Trigonal Cu3Mn3PSb2 from first principles

This crystal was modelled from Cu3Mn3AsSb2 (P3m1; itself made from CuMnSb by substitution) by replacing As by P.

How was it computed?
Structure relaxed by PBEsol in the program VASP. Relaxed separately: the machine-learned potential SevenNet-0.

Computing times, on virtual CPUs of a shared server
Method | k-points | One run
PBEsol (VASP) | 9×9×3 | 2.5 min on 6 CPUs
SevenNet-0 | n/a | under 1 s on 1 CPU
One run is the wall time to compute the 9-atom cell from scratch, at fixed geometry with those k-points, plus any analysis of its bands, orbitals and charges, which differs between methods.

A machine-learned potential finds that this structure, once disturbed, distorts and gains at least 70 meV per atom. The density of states is a broadened average over interpolated bands, and can be 20% or more from the value at the Fermi level itself. The formation energy's elemental references include antiferromagnetic fcc Mn and orthorhombic P. The spins were started parallel, and another order may lie lower. The k-mesh alone can make changes of about 3% in the density of states, so its trend here is hardly resolved.

Where are the atoms?
The crystal is trigonal (P3m1). Its primitive cell in POSCAR format:
Cu3Mn3PSb2
1.0
4.1382 0 0
-2.0691 3.5838 0
0 0 10.1022
Mn Cu P Sb
3 3 1 2
Direct
0.3333 0.6667 0.1746
0 0 0.5038
0.6667 0.3333 0.8133
0.6667 0.3333 0.0793
0.3333 0.6667 0.4379
0 0 0.7399
0.3333 0.6667 0.6691
0 0 0.9951
0.6667 0.3333 0.3371

What does the calculation predict?
Property | Method and value
Formation energy (eV/atom) | PBEsol gives 0.167, SevenNet-0 gives 0.107
Spin moment per atom (μB) | PBEsol gives 1.42
Volume per atom (Å³) | PBEsol gives 16.65, SevenNet-0 gives 17.66
Density of states at E_F (states/eV per atom) | PBEsol gives 0.51

It has no band gap in PBEsol.

What is known of its stability?
At 0 K, SevenNet-0 finds it unstable, with imaginary vibration at the zone centre (down to 42i cm⁻¹). In PBEsol it is unstable against its elements.